Trigonal BaCaBiSbO6 from first principles

This crystal was derived from Ca2BiSbO6 (R-3) by replacing 50% of the Ca by Ba in an ordered pattern.

We optimised the atoms and lattice with plane-wave r2SCAN in our DFT code, keeping the symmetry. We then ran G0W0@PBE (VASP) on the result. For comparison we relaxed it with PBEsol (our DFT code).

Computing times, on virtual CPUs of a shared AMD EPYC server
Method | k-points | One run
r2SCAN (our DFT code) | 6×6×6 | 96 s on 1 CPU
PBEsol (our DFT code) | 6×6×6 | 61 s on 1 CPU
mBEEF (VASP) | 6×6×6 | not given
r2SCAN+D3(BJ)-ATM (our DFT code) | 6×6×6 | 47 s on 1 CPU
HSE06 (our DFT code) | 3×3×3 | 54 s on 1 CPU
DD-r2SCANH (VASP) | 3×3×3 | not given
G0W0@PBE (VASP) | 4×4×4 | not given
evGW0@PBEsol (VASP) | 2×2×2 | not given
G0W0+BSE (VASP) | 6×6×6 | not given
One run is the wall time to compute the 10-atom cell from scratch, at fixed geometry with those k-points, plus any analysis of its bands, orbitals and charges, which differs between methods. One run of DD-r2SCANH (VASP) leaves out the run for its permittivity. The time of a method with +BSE in its name includes its semilocal bands and screening, but not the run whose gap it borrows.

The G0W0@PBE gap is rough, as its basis and k-mesh aren't fully converged. Spin-orbit coupling is left out of the properties listed below, though the crystal holds Bi and Sb.

The crystal is trigonal (R3). Its primitive cell in POSCAR format:
BaCaBiSbO6
1.0
2.997 1.7303 4.8071
-2.997 1.7303 4.8071
0 -3.4606 4.8071
O Ba Ca Sb Bi
6 1 1 1 1
Direct
0.6687 0.7988 0.2946
0.3825 0.1681 0.7184
0.2946 0.6687 0.7988
0.7184 0.3825 0.1681
0.7988 0.2946 0.6687
0.1681 0.7184 0.3825
0.2496 0.2496 0.2496
0.722 0.722 0.722
0.4988 0.4988 0.4988
0.9986 0.9986 0.9986

Property | Method and value
Band gap (eV) | r2SCAN gives 2.69, G0W0@PBE gives 3.32, PBEsol gives 2.17
Formation energy (eV/atom) | r2SCAN gives −2.203, PBEsol gives −2.091
Volume per atom (Å³) | r2SCAN gives 14.96, PBEsol gives 14.84
Mean static permittivity | r2SCAN gives 23.6, PBEsol gives 24.3
Bulk modulus (GPa) | PBEsol gives 123

In r2SCAN the gap is indirect; the valence edge is mainly O p; the conduction edge is mainly Bi p, Sb s and O p. The self-consistent evGW0@PBEsol in the program VASP gives a band gap of 3.51 eV. Excitons were added by the Bethe-Salpeter equation (G0W0+BSE, in VASP), on r2SCAN bands moved rigidly to the gap of G0W0@PBE. In tests, such excitons' binding energies lay 10 to 90% above those of published calculations. The ions are held still. In a polar crystal their screening weakens the real binding, at times severalfold if it is well under 1 eV. The equation's k-mesh and limited bands can put its refractive index 5% off, or 10% near the absorption edge. Too narrow a borrowed gap puts the excitons too low by as much, and an index too high. In G0W0+BSE, the lowest direct exciton's binding energy is 0.41 eV, the lowest bright exciton's energy is 3.46 eV and the mean refractive index at 589 nm is 2.34. The binding energy counts from the smallest direct gap, and that exciton is bright. The cohesive energies that follow leave out zero-point motion and spin-orbit coupling. Auxiliary-field quantum Monte Carlo (AFQMC, in our DFT code with VASP) gives a cohesive energy of 4.78 ± 0.08 eV/atom at the r2SCAN geometry, while PBEsol gives 5.14, r2SCAN gives 4.78, Hartree-Fock gives 2.45 and the RPA on Hartree-Fock's orbitals gives 4.25.

At 0 K, r2SCAN finds no imaginary vibration at the zone centre. Its r2SCAN energy of mixing from Ca2BiSbO6 and Ba2BiSbO6 in the R-3 structure is +25 meV/atom.